Tetragonal CoAu5 from first principles

The starting structure is a calculated one from the Alexandria database (agm003195989).

The geometry is from PBEsol (VASP, 450 eV cutoff) under symmetry constraints. Values from the machine-learned potential MACE-MPA-0 follow a separate relaxation.

Computing times, on virtual CPUs of a shared Intel Xeon server
Method | k-points | One run
PBEsol (VASP) | 13×13×3 | not given
OFR2 (VASP) | 13×13×3 | not given
r2SCAN+rVV10 (VASP) | 13×13×3 | not given
MACE-MPA-0 | n/a | under 1 s on 1 CPU
PBEsol+DMFT (w2dynamics) | 16×16×4 | 9.2 min on 8 CPUs
One run is the wall time to compute the 6-atom cell from scratch, at fixed geometry with those k-points, plus any analysis of its bands, orbitals and charges, which differs between methods. DMFT's k-points and times are for primitive cells, which can have fewer atoms, and one run covers its bands and all the iterations of its loop.

The anisotropy is the energy with the spins across an axis, as a mean over such directions, less that with them along it. Here that axis is the crystal's main axis of symmetry. It is the spin-orbit part alone, with no dipolar or shape energy, for a perfectly ordered crystal at 0 K, from the magnetic force theorem on a finer k-mesh than the one listed (in the first method, 23×23×6). In tests on 17 metals, PBEsol gave the measured sign for 16, but came within a factor of two for only 10. Bulk CoAu5 was computed with parallel spins. At its relaxed geometry under PBEsol, the lower of two antiparallel starts ends about 20 meV per magnetic atom higher, and no other order was tried.

Property | PBEsol | MACE-MPA-0
Formation energy (eV/atom) | 0.090 | 0.103
Spin moment per atom (μB) | 0.30 | n/a
Volume per atom (Å³) | 15.97 | 16.99
Magnetocrystalline anisotropy (positive for an easy axis), in meV/atom | 0.039 | n/a

It has no band gap in PBEsol, and the states at the Fermi level are mainly Co d and Au d. Dynamical mean-field theory (PBEsol+DMFT in w2dynamics; U = 7.3 eV and J = 0.88 eV on Co d) describes the paramagnet at 600 K. Such results depend on U and J. The paramagnet is a bad metal, in which d electrons of Co scatter too strongly to form quasiparticles, so it has no mass enhancement. It has unscreened d moments of up to 1.8 μB.

At 0 K, PBEsol finds no imaginary vibration at the zone centre, though MACE-MPA-0 finds it unstable, with imaginary vibration in a supercell of 24 atoms (down to 73i cm⁻¹). In PBEsol it is unstable against its elements.

The crystal is tetragonal (P4/mmm). Its primitive cell in JSON:
{"lattice_angstrom": [[-2.8388, 0.0, 0.0], [0.0, -2.8388, 0.0], [0.0, 0.0, 11.8882]], "species": ["Co", "Au", "Au", "Au", "Au", "Au"], "fractional": [[0.0, 0.0, 0.0], [0.5, 0.5, 0.5], [0.0, 0.0, 0.3235], [0.0, 0.0, 0.6765], [0.5, 0.5, 0.1458], [0.5, 0.5, 0.8542]]}